Ti5AlSiC3 (R3m)

Ti5AlSiC3 was modelled from Hf5AlSiC3 (R3m; itself made from Ti5Al2C3 by substitution) by replacing Hf by Ti.

VASP relaxed the cell in PBEsol, with PBE PAW potentials (C, Al, Si, Ti_sv), a 520 eV cutoff, Gaussian smearing of 0.1 eV. A copy was also relaxed with the machine-learned potential SevenNet-l3i5 and r2SCAN (VASP).

Computing times, on virtual CPUs of a shared server
Method | k-points | One run
PBEsol (VASP) | 11×11×11 | 3 min on 4 CPUs
r2SCAN (VASP) | 11×11×11 | 2.6 min on 16 CPUs
SevenNet-l3i5 | n/a | under 1 s on 1 CPU
One run is the wall time to compute the 10-atom cell from scratch, at fixed geometry with those k-points, plus any analysis of its bands, orbitals and charges, which differs between methods.

The density of states is a broadened average over interpolated bands, and can be 20% or more from the value at the Fermi level itself. The formation energy's elemental references include diamond-cubic C.

data_Ti5AlSiC3
_symmetry_space_group_name_H-M 'R3m'
_symmetry_Int_Tables_number 160
_cell_length_a 3.041
_cell_length_b 3.041
_cell_length_c 46.822
_cell_angle_alpha 90
_cell_angle_beta 90
_cell_angle_gamma 120
loop_
_atom_site_label
_atom_site_fract_x
_atom_site_fract_y
_atom_site_fract_z
C1 0 0 0.1376
C2 0 0 0.8588
C3 0 0 0.0027
Al1 0 0 0.5969
Si1 0 0 0.4042
Ti1 0 0 0.4979
Ti2 0 0 0.215
Ti3 0 0 0.3119
Ti4 0 0 0.6943
Ti5 0 0 0.7807

Formation energy (eV/atom): PBEsol gives −0.860, SevenNet-l3i5 gives −0.842
Volume per atom (Å³): PBEsol gives 12.50, SevenNet-l3i5 gives 12.90, r2SCAN gives 12.77
Bulk modulus (GPa): SevenNet-l3i5 gives 160
Density of states at E_F (states/eV per atom): PBEsol gives 0.33, r2SCAN gives 0.33

It has no band gap in PBEsol, and the states at the Fermi level are mainly Ti d.

At 0 K, SevenNet-l3i5 finds no imaginary vibration in a supercell of 40 atoms.